Relaxed structures: Ni5Al3

Biaxial strain was applied to Ni5Al3 in the (010) plane. Positive strain is tensile. The atoms and the rest of the lattice relaxed, so that the only stress is the imposed one.

Ni5Al3 (Cmmm), relaxed in optB88-vdW (VASP):
{"group": "Cmmm", "cell": {"a": 6.66, "b": 7.46, "c": 3.756}, "sites": [["Al", "2b", 0, 0.5, 0], ["Al", "4j", 0, 0.219, 0.5], ["Ni", "2a", 0, 0, 0], ["Ni", "4e", 0.25, 0.25, 0], ["Ni", "4h", 0.222, 0.5, 0.5]]}

Ni5Al3 (Cmmm), relaxed in OFR2 (VASP):
{"group": "Cmmm", "cell": {"a": 6.601, "b": 7.367, "c": 3.709}, "sites": [["Al", "2b", 0, 0.5, 0], ["Al", "4j", 0, 0.2212, 0.5], ["Ni", "2a", 0, 0, 0], ["Ni", "4e", 0.25, 0.25, 0], ["Ni", "4h", 0.2249, 0.5, 0.5]]}

Ni5Al3 (Cmmm), relaxed in HSE12s (our DFT code):
{"group": "Cmmm", "cell": {"a": 6.555, "b": 7.383, "c": 3.711}, "sites": [["Al", "2b", 0, 0.5, 0], ["Al", "4j", 0, 0.2155, 0.5], ["Ni", "2a", 0, 0, 0], ["Ni", "4e", 0.25, 0.25, 0], ["Ni", "4h", 0.2189, 0.5, 0.5]]}

Ni5Al3 (Cmmm), relaxed in LDA (CP2K):
{"group": "Cmmm", "cell": {"a": 6.513, "b": 7.282, "c": 3.666}, "sites": [["Al", "2b", 0, 0.5, 0], ["Al", "4j", 0, 0.2202, 0.5], ["Ni", "2a", 0, 0, 0], ["Ni", "4e", 0.25, 0.25, 0], ["Ni", "4h", 0.2239, 0.5, 0.5]]}

Ni5Al3 (Cmmm), +1% biaxial strain in the (010) plane, relaxed in r2SCAN (our DFT code):
{"group": "Cmmm", "cell": {"a": 6.655, "b": 7.313, "c": 3.763}, "sites": [["Al", "2b", 0, 0.5, 0], ["Al", "4j", 0, 0.2195, 0.5], ["Ni", "2a", 0, 0, 0], ["Ni", "4e", 0.25, 0.25, 0], ["Ni", "4h", 0.2225, 0.5, 0.5]]}

Ni5Al3 (Cmmm), +1% biaxial strain in the (010) plane, relaxed in PBEsol (our DFT code):
{"group": "Cmmm", "cell": {"a": 6.657, "b": 7.306, "c": 3.755}, "sites": [["Al", "2b", 0, 0.5, 0], ["Al", "4j", 0, 0.2192, 0.5], ["Ni", "2a", 0, 0, 0], ["Ni", "4e", 0.25, 0.25, 0], ["Ni", "4h", 0.2228, 0.5, 0.5]]}

Ni5Al3 (Cmmm), +1% biaxial strain in the (010) plane, relaxed in optB88-vdW (VASP):
{"group": "Cmmm", "cell": {"a": 6.727, "b": 7.378, "c": 3.794}, "sites": [["Al", "2b", 0, 0.5, 0], ["Al", "4j", 0, 0.2177, 0.5], ["Ni", "2a", 0, 0, 0], ["Ni", "4e", 0.25, 0.25, 0], ["Ni", "4h", 0.2206, 0.5, 0.5]]}

Ni5Al3 (Cmmm), +1% biaxial strain in the (010) plane, relaxed in r2SCAN+rVV10 (our DFT code):
{"group": "Cmmm", "cell": {"a": 6.634, "b": 7.299, "c": 3.753}, "sites": [["Al", "2b", 0, 0.5, 0], ["Al", "4j", 0, 0.2198, 0.5], ["Ni", "2a", 0, 0, 0], ["Ni", "4e", 0.25, 0.25, 0], ["Ni", "4h", 0.2228, 0.5, 0.5]]}

Ni5Al3 (Cmmm), +1% biaxial strain in the (010) plane, relaxed in OFR2 (VASP):
{"group": "Cmmm", "cell": {"a": 6.666, "b": 7.289, "c": 3.746}, "sites": [["Al", "2b", 0, 0.5, 0], ["Al", "4j", 0, 0.2201, 0.5], ["Ni", "2a", 0, 0, 0], ["Ni", "4e", 0.25, 0.25, 0], ["Ni", "4h", 0.2236, 0.5, 0.5]]}

Ni5Al3 (Cmmm), +2% biaxial strain in the (010) plane, relaxed in r2SCAN (our DFT code):
{"group": "Cmmm", "cell": {"a": 6.721, "b": 7.228, "c": 3.8}, "sites": [["Al", "2b", 0, 0.5, 0], ["Al", "4j", 0, 0.2181, 0.5], ["Ni", "2a", 0, 0, 0], ["Ni", "4e", 0.25, 0.25, 0], ["Ni", "4h", 0.2211, 0.5, 0.5]]}

Ni5Al3 (Cmmm), +2% biaxial strain in the (010) plane, relaxed in PBEsol (our DFT code):
{"group": "Cmmm", "cell": {"a": 6.722, "b": 7.221, "c": 3.792}, "sites": [["Al", "2b", 0, 0.5, 0], ["Al", "4j", 0, 0.2179, 0.5], ["Ni", "2a", 0, 0, 0], ["Ni", "4e", 0.25, 0.25, 0], ["Ni", "4h", 0.2214, 0.5, 0.5]]}

Ni5Al3 (Cmmm), +2% biaxial strain in the (010) plane, relaxed in optB88-vdW (VASP):
{"group": "Cmmm", "cell": {"a": 6.793, "b": 7.29, "c": 3.831}, "sites": [["Al", "2b", 0, 0.5, 0], ["Al", "4j", 0, 0.2163, 0.5], ["Ni", "2a", 0, 0, 0], ["Ni", "4e", 0.25, 0.25, 0], ["Ni", "4h", 0.2192, 0.5, 0.5]]}

Ni5Al3 (Cmmm), +2% biaxial strain in the (010) plane, relaxed in r2SCAN+rVV10 (our DFT code):
{"group": "Cmmm", "cell": {"a": 6.7, "b": 7.215, "c": 3.791}, "sites": [["Al", "2b", 0, 0.5, 0], ["Al", "4j", 0, 0.2183, 0.5], ["Ni", "2a", 0, 0, 0], ["Ni", "4e", 0.25, 0.25, 0], ["Ni", "4h", 0.2214, 0.5, 0.5]]}

Ni5Al3 (Cmmm), +2% biaxial strain in the (010) plane, relaxed in OFR2 (VASP):
{"group": "Cmmm", "cell": {"a": 6.732, "b": 7.203, "c": 3.783}, "sites": [["Al", "2b", 0, 0.5, 0], ["Al", "4j", 0, 0.2187, 0.5], ["Ni", "2a", 0, 0, 0], ["Ni", "4e", 0.25, 0.25, 0], ["Ni", "4h", 0.2222, 0.5, 0.5]]}

Ni5Al3 (Cmmm), +3% biaxial strain in the (010) plane, relaxed in r2SCAN (our DFT code):
{"group": "Cmmm", "cell": {"a": 6.787, "b": 7.139, "c": 3.837}, "sites": [["Al", "2b", 0, 0.5, 0], ["Al", "4j", 0, 0.2166, 0.5], ["Ni", "2a", 0, 0, 0], ["Ni", "4e", 0.25, 0.25, 0], ["Ni", "4h", 0.2196, 0.5, 0.5]]}

Ni5Al3 (Cmmm), +3% biaxial strain in the (010) plane, relaxed in PBEsol (our DFT code):
{"group": "Cmmm", "cell": {"a": 6.788, "b": 7.133, "c": 3.829}, "sites": [["Al", "2b", 0, 0.5, 0], ["Al", "4j", 0, 0.2165, 0.5], ["Ni", "2a", 0, 0, 0], ["Ni", "4e", 0.25, 0.25, 0], ["Ni", "4h", 0.2201, 0.5, 0.5]]}

Ni5Al3 (Cmmm), +3% biaxial strain in the (010) plane, relaxed in optB88-vdW (VASP):
{"group": "Cmmm", "cell": {"a": 6.86, "b": 7.198, "c": 3.869}, "sites": [["Al", "2b", 0, 0.5, 0], ["Al", "4j", 0, 0.2149, 0.5], ["Ni", "2a", 0, 0, 0], ["Ni", "4e", 0.25, 0.25, 0], ["Ni", "4h", 0.2177, 0.5, 0.5]]}

Ni5Al3 (Cmmm), +3% biaxial strain in the (010) plane, relaxed in r2SCAN+rVV10 (our DFT code):
{"group": "Cmmm", "cell": {"a": 6.766, "b": 7.125, "c": 3.828}, "sites": [["Al", "2b", 0, 0.5, 0], ["Al", "4j", 0, 0.2168, 0.5], ["Ni", "2a", 0, 0, 0], ["Ni", "4e", 0.25, 0.25, 0], ["Ni", "4h", 0.2199, 0.5, 0.5]]}

Ni5Al3 (Cmmm), +3% biaxial strain in the (010) plane, relaxed in OFR2 (VASP):
{"group": "Cmmm", "cell": {"a": 6.798, "b": 7.114, "c": 3.82}, "sites": [["Al", "2b", 0, 0.5, 0], ["Al", "4j", 0, 0.2172, 0.5], ["Ni", "2a", 0, 0, 0], ["Ni", "4e", 0.25, 0.25, 0], ["Ni", "4h", 0.2208, 0.5, 0.5]]}

Ni5Al3 (Cmmm), +3% biaxial strain in the (010) plane, relaxed in HSE06 (our DFT code):
{"group": "Cmmm", "cell": {"a": 6.782, "b": 7.152, "c": 3.831}, "sites": [["Al", "2b", 0, 0.5, 0], ["Al", "4j", 0, 0.2129, 0.5], ["Ni", "2a", 0, 0, 0], ["Ni", "4e", 0.25, 0.25, 0], ["Ni", "4h", 0.2158, 0.5, 0.5]]}

Ni5Al3 (Cmmm), +3% biaxial strain in the (010) plane, relaxed in HSE12s (our DFT code):
{"group": "Cmmm", "cell": {"a": 6.752, "b": 7.12, "c": 3.822}, "sites": [["Al", "2b", 0, 0.5, 0], ["Al", "4j", 0, 0.2116, 0.5], ["Ni", "2a", 0, 0, 0], ["Ni", "4e", 0.25, 0.25, 0], ["Ni", "4h", 0.2142, 0.5, 0.5]]}

Ni5Al3 (Cmmm), +3% biaxial strain in the (010) plane, relaxed in LDA (CP2K):
{"group": "Cmmm", "cell": {"a": 6.708, "b": 7.028, "c": 3.775}, "sites": [["Al", "2b", 0, 0.5, 0], ["Al", "4j", 0, 0.2164, 0.5], ["Ni", "2a", 0, 0, 0], ["Ni", "4e", 0.25, 0.25, 0], ["Ni", "4h", 0.22, 0.5, 0.5]]}

Ni5Al3 (Cmmm), +3% biaxial strain in the (010) plane, other dimensions held, relaxed in r2SCAN (our DFT code):
{"group": "Cmmm", "cell": {"a": 6.787, "b": 7.391, "c": 3.837}, "sites": [["Al", "2b", 0, 0.5, 0], ["Al", "4j", 0, 0.218, 0.5], ["Ni", "2a", 0, 0, 0], ["Ni", "4e", 0.25, 0.25, 0], ["Ni", "4h", 0.2213, 0.5, 0.5]]}

Ni5Al3 (Cmmm), +3% biaxial strain in the (010) plane, other dimensions held, relaxed in PBEsol (our DFT code):
{"group": "Cmmm", "cell": {"a": 6.788, "b": 7.384, "c": 3.829}, "sites": [["Al", "2b", 0, 0.5, 0], ["Al", "4j", 0, 0.2176, 0.5], ["Ni", "2a", 0, 0, 0], ["Ni", "4e", 0.25, 0.25, 0], ["Ni", "4h", 0.2216, 0.5, 0.5]]}

Ni5Al3 (Cmmm), +3% biaxial strain in the (010) plane, other dimensions held, relaxed in optB88-vdW (VASP):
{"group": "Cmmm", "cell": {"a": 6.86, "b": 7.46, "c": 3.869}, "sites": [["Al", "2b", 0, 0.5, 0], ["Al", "4j", 0, 0.2158, 0.5], ["Ni", "2a", 0, 0, 0], ["Ni", "4e", 0.25, 0.25, 0], ["Ni", "4h", 0.2191, 0.5, 0.5]]}

Ni5Al3 (Cmmm), +3% biaxial strain in the (010) plane, other dimensions held, relaxed in r2SCAN+rVV10 (our DFT code):
{"group": "Cmmm", "cell": {"a": 6.766, "b": 7.377, "c": 3.828}, "sites": [["Al", "2b", 0, 0.5, 0], ["Al", "4j", 0, 0.2182, 0.5], ["Ni", "2a", 0, 0, 0], ["Ni", "4e", 0.25, 0.25, 0], ["Ni", "4h", 0.2216, 0.5, 0.5]]}

Ni5Al3 (Cmmm), +3% biaxial strain in the (010) plane, other dimensions held, relaxed in OFR2 (VASP):
{"group": "Cmmm", "cell": {"a": 6.798, "b": 7.367, "c": 3.82}, "sites": [["Al", "2b", 0, 0.5, 0], ["Al", "4j", 0, 0.2183, 0.5], ["Ni", "2a", 0, 0, 0], ["Ni", "4e", 0.25, 0.25, 0], ["Ni", "4h", 0.2223, 0.5, 0.5]]}
